Relaxed structures: YHfSb

The outermost plane of Y on both faces of a (100) film of YHfSb was replaced by Sc, Gd or Lu. The film has 12 atoms in its cell. They relaxed, at the in-plane lattice that an earlier step gave it.

A (100) film of YHfSb, about 8 Å thick (on the ordered crystal's own axes), relaxed in PBEsol:
12
Lattice="4.2347 0 0 0 8.1007 0 0 0 19.3528" pbc="T T F"
Sb 0 2.094 6.37
Y 0 5.346 6.519
Hf 2.117 8.093 6.543
Y 2.117 2.801 8.521
Hf 0 8.091 8.617
Sb 2.117 5.944 8.657
Hf 2.117 0.01 10.736
Sb 0 2.157 10.696
Y 0 5.299 10.832
Hf 0 0.007 12.81
Y 2.117 2.755 12.834
Sb 2.117 6.007 12.983

A (100) film of YHfSb, about 8 Å thick (on the ordered crystal's own axes), with Sc for the outermost Y, relaxed in PBEsol:
12
Lattice="4.2347 0 0 0 8.1007 0 0 0 19.6132" pbc="T T F"
Sb 0 2.128 6.507
Hf 2.117 8.086 6.671
Sc 0 5.373 6.913
Hf 0 0.002 8.726
Y 2.117 2.825 8.655
Sb 2.117 5.95 8.796
Sb 0 2.15 10.817
Hf 2.117 8.098 10.887
Y 0 5.276 10.958
Sc 2.117 2.727 12.701
Hf 0 0.014 12.942
Sb 2.117 5.972 13.106

A (100) film of YHfSb, about 8 Å thick (on the ordered crystal's own axes), with Gd for the outermost Y, spin-polarized, relaxed in PBEsol:
12
Lattice="4.2347 0 0 0 8.1007 0 0 0 19.6132" pbc="T T F"
Sb 0 2.082 6.513
Gd 0 5.338 6.615
Hf 2.117 0.003 6.671
Y 2.117 2.798 8.666
Hf 0 8.091 8.744
Sb 2.117 5.948 8.769
Sb 0 2.152 10.844
Hf 2.117 0.01 10.869
Y 0 5.303 10.947
Hf 0 8.098 12.943
Gd 2.117 2.763 12.998
Sb 2.117 6.019 13.1

A (100) film of YHfSb, about 8 Å thick (on the ordered crystal's own axes), with Lu for the outermost Y, relaxed in PBEsol:
12
Lattice="4.2347 0 0 0 8.1007 0 0 0 19.6132" pbc="T T F"
Sb 0 2.083 6.476
Lu 0 5.397 6.69
Hf 2.117 8.063 6.675
Y 2.117 2.798 8.61
Hf 0 8.077 8.744
Sb 2.117 5.935 8.823
Sb 0 2.165 10.79
Hf 2.117 0.024 10.869
Y 0 5.302 11.004
Hf 0 0.038 12.939
Lu 2.117 2.704 12.923
Sb 2.117 6.018 13.137
